Crystal record: Rh5Ni (P-6m2)

This crystal was derived from Ru5Pt (P-6m2; itself made from Ru by substitution) by replacing Pt by Ni, then replacing Ru by Rh.

Method
Structure relaxed by PBEsol in the program Quantum ESPRESSO. Relaxed separately: the machine-learned potential PET-OMat-S and PBE (VASP).

Computing times, on virtual CPUs of a shared server
Method | k-points | One run
PBEsol (Quantum ESPRESSO) | 16×16×3 | 6.7 min on 8 CPUs
PBE (VASP) | 16×16×3 | not given
TPSS (VASP) | 16×16×3 | not given
PET-OMat-S | n/a | under 1 s on 1 CPU
One run is the wall time to compute the 6-atom cell from scratch, at fixed geometry with those k-points, plus any analysis of its bands, orbitals and charges, which differs between methods.

The density of states is a broadened average over interpolated bands, and can be 20% or more from the value at the Fermi level itself. The properties listed below are for a state with no moment on Ni.

Structure
The crystal is hexagonal (P-6m2). Its primitive cell in JSON:
{"lattice_angstrom": [[2.6761, 0.0, 0.0], [-1.338, 2.3176, 0.0], [0.0, 0.0, 12.7042]], "species": ["Rh", "Rh", "Rh", "Rh", "Rh", "Ni"], "fractional": [[0.0, 0.0, 0.6711], [0.3333, 0.6667, 0.8412], [0.3333, 0.6667, 0.1588], [0.0, 0.0, 0.3289], [0.3333, 0.6667, 0.5], [0.0, 0.0, 0.0]]}

Stability
At 0 K, PET-OMat-S finds no imaginary vibration at the zone centre. In PBEsol it is unstable against its elements.

Properties
Formation energy (eV/atom): PBEsol gives 0.066, PET-OMat-S gives 0.058, PBE gives 0.058
Volume per atom (Å³): PBEsol gives 13.13, PET-OMat-S gives 13.66, PBE gives 13.59
Bulk modulus (GPa): PET-OMat-S gives 228
Density of states at E_F (states/eV per atom): PBEsol gives 1.77, PBE gives 1.90

It has no band gap in PBEsol, and the states at the Fermi level are mainly Rh d and Ni d.